Relaxed structures: MnPt2Cu6

Films of MnPt2Cu6 with (100) faces were cut to different thicknesses. Each has the bulk's composition, and bare surfaces. Indices refer to the conventional cell of the ordered crystal (C2/m). The in-plane lattice was held at the bulk's, and all atoms relaxed.

MnPt2Cu6 (C2/m), spin-polarized, not the ground state, relaxed in PBEsol:
{"group": "C2/m", "cell": {"a": 11.061, "b": 3.624, "c": 5.868, "beta": 108.25}, "sites": [["Cu", "4i", 0.117, 0, 0.6739], ["Cu", "4i", 0.1719, 0.5, 0.0013], ["Cu", "4i", 0.2255, 0, 0.3314], ["Mn", "2a", 0, 0, 0], ["Pt", "4i", 0.0555, 0.5, 0.3266]]}

The (100) surface of MnPt2Cu6 (C2/m), 5.3 Å film, spin-polarized, not the ground state, relaxed in PBEsol:
9
Lattice="3.6237 0 0 0 5.8682 0 0 0 17.7368" pbc="T T F"
Cu 1.812 3.078 6.62
Cu 0 4.746 7.184
Cu 1.812 0.573 7.692
Pt 0 2.336 8.174
Mn 1.812 4.136 8.868
Pt 0 0.068 9.563
Cu 1.812 1.831 10.045
Cu 0 3.527 10.553
Cu 1.812 5.194 11.117

The (100) surface of MnPt2Cu6 (C2/m), 5.3 Å film, spin-polarized, not the ground state, relaxed in r2SCAN:
9
Lattice="3.6649 0 0 0 5.9256 0 0 0 17.7368" pbc="T T F"
Cu 1.832 3.108 6.607
Cu 0 4.796 7.177
Cu 1.832 0.591 7.703
Pt 0 2.351 8.152
Mn 1.832 4.177 8.868
Pt 0 0.077 9.585
Cu 1.832 1.837 10.034
Cu 0 3.558 10.56
Cu 1.832 5.245 11.13

The (100) surface of MnPt2Cu6 (C2/m), 10.5 Å film, spin-polarized, not the ground state, relaxed in PBEsol:
18
Lattice="3.6237 0 0 0 5.8682 0 0 0 22.9893" pbc="T T F"
Cu 1.812 3.081 6.634
Cu 0 4.745 7.143
Cu 1.812 0.601 7.667
Pt 0 2.383 8.217
Mn 1.812 4.153 8.884
Pt 0 0.03 9.469
Cu 1.812 1.842 10.094
Cu 0 3.547 10.659
Cu 1.812 5.291 11.233
Cu 0 1.25 11.756
Cu 1.812 2.994 12.33
Cu 0 4.699 12.895
Pt 1.812 0.643 13.52
Mn 0 2.387 14.105
Pt 1.812 4.158 14.772
Cu 0 0.072 15.323
Cu 1.812 1.795 15.846
Cu 0 3.46 16.355

The (100) surface of MnPt2Cu6 (C2/m), 15.8 Å film, spin-polarized, not the ground state, relaxed in PBEsol:
27
Lattice="3.6237 0 0 0 5.8682 0 0 0 28.2417" pbc="T T F"
Cu 1.812 3.061 6.637
Cu 0 4.73 7.145
Cu 1.812 0.59 7.665
Pt 0 2.368 8.218
Mn 1.812 4.142 8.885
Pt 0 0.017 9.471
Cu 1.812 1.83 10.091
Cu 0 3.542 10.657
Cu 1.812 5.302 11.241
Cu 0 1.249 11.76
Cu 1.812 2.994 12.31
Cu 0 4.722 12.885
Pt 1.812 0.681 13.542
Mn 0 2.404 14.121
Pt 1.812 4.127 14.699
Cu 0 0.087 15.357
Cu 1.812 1.815 15.932
Cu 0 3.56 16.482
Cu 1.812 5.375 17
Cu 0 1.267 17.585
Cu 1.812 2.979 18.151
Pt 0 4.791 18.771
Mn 1.812 0.667 19.356
Pt 0 2.441 20.024
Cu 1.812 4.219 20.577
Cu 0 0.079 21.097
Cu 1.812 1.748 21.604

The (100) surface of MnPt2Cu6 (C2/m), 15.8 Å film, spin-polarized, not the ground state, relaxed in r2SCAN:
27
Lattice="3.6649 0 0 0 5.9256 0 0 0 28.2417" pbc="T T F"
Cu 1.832 3.078 6.601
Cu 0 4.761 7.121
Cu 1.832 0.595 7.659
Pt 0 2.368 8.169
Mn 1.832 4.159 8.877
Pt 0 0.008 9.463
Cu 1.832 1.818 10.079
Cu 0 3.556 10.662
Cu 1.832 5.342 11.238
Cu 0 1.252 11.746
Cu 1.832 3.022 12.29
Cu 0 4.78 12.878
Pt 1.832 0.68 13.53
Mn 0 2.428 14.121
Pt 1.832 4.175 14.711
Cu 0 0.076 15.363
Cu 1.832 1.834 15.952
Cu 0 3.604 16.495
Cu 1.832 5.44 17.004
Cu 0 1.3 17.58
Cu 1.832 3.038 18.162
Pt 0 4.848 18.779
Mn 1.832 0.697 19.365
Pt 0 2.488 20.073
Cu 1.832 4.261 20.582
Cu 0 0.095 21.121
Cu 1.832 1.778 21.641

The (100) surface of MnPt2Cu6 (C2/m), 21.0 Å film, spin-polarized, not the ground state, relaxed in PBEsol:
36
Lattice="3.6237 0 0 0 5.8682 0 0 0 33.4941" pbc="T T F"
Cu 1.812 3.096 6.638
Cu 0 4.764 7.147
Cu 1.812 0.625 7.667
Pt 0 2.403 8.219
Mn 1.812 4.173 8.886
Pt 0 0.049 9.47
Cu 1.812 1.861 10.09
Cu 0 3.572 10.658
Cu 1.812 5.328 11.241
Cu 0 1.275 11.76
Cu 1.812 3.016 12.311
Cu 0 4.741 12.889
Pt 1.812 0.696 13.539
Mn 0 2.42 14.121
Pt 1.812 4.141 14.703
Cu 0 0.095 15.352
Cu 1.812 1.822 15.926
Cu 0 3.569 16.489
Cu 1.812 5.376 17.005
Cu 0 1.255 17.568
Cu 1.812 2.982 18.142
Pt 0 4.804 18.791
Mn 1.812 0.657 19.373
Pt 0 2.381 19.955
Cu 1.812 4.204 20.606
Cu 0 0.061 21.183
Cu 1.812 1.802 21.734
Cu 0 3.617 22.253
Cu 1.812 5.373 22.836
Cu 0 1.215 23.404
Pt 1.812 3.028 24.025
Mn 0 4.772 24.608
Pt 1.812 0.674 25.275
Cu 0 2.452 25.827
Cu 1.812 4.181 26.347
Cu 0 5.85 26.856

The (100) surface of MnPt2Cu6 (C2/m), 21.0 Å film, spin-polarized, not the ground state, relaxed in r2SCAN:
36
Lattice="3.6649 0 0 0 5.9256 0 0 0 33.4941" pbc="T T F"
Cu 1.832 3.069 6.592
Cu 0 4.752 7.113
Cu 1.832 0.586 7.651
Pt 0 2.359 8.161
Mn 1.832 4.148 8.869
Pt 0 5.924 9.454
Cu 1.832 1.809 10.071
Cu 0 3.547 10.654
Cu 1.832 5.334 11.228
Cu 0 1.243 11.739
Cu 1.832 3.015 12.284
Cu 0 4.773 12.873
Pt 1.832 0.672 13.519
Mn 0 2.42 14.116
Pt 1.832 4.169 14.705
Cu 0 0.067 15.352
Cu 1.832 1.827 15.938
Cu 0 3.601 16.495
Cu 1.832 5.431 16.999
Cu 0 1.28 17.556
Cu 1.832 3.04 18.142
Pt 0 4.863 18.789
Mn 1.832 0.687 19.378
Pt 0 2.435 19.975
Cu 1.832 4.26 20.621
Cu 0 0.092 21.21
Cu 1.832 1.864 21.756
Cu 0 3.699 22.266
Cu 1.832 5.486 22.84
Cu 0 1.299 23.423
Pt 1.832 3.109 24.04
Mn 0 4.884 24.625
Pt 1.832 0.748 25.333
Cu 0 2.521 25.843
Cu 1.832 4.281 26.381
Cu 0 0.038 26.902
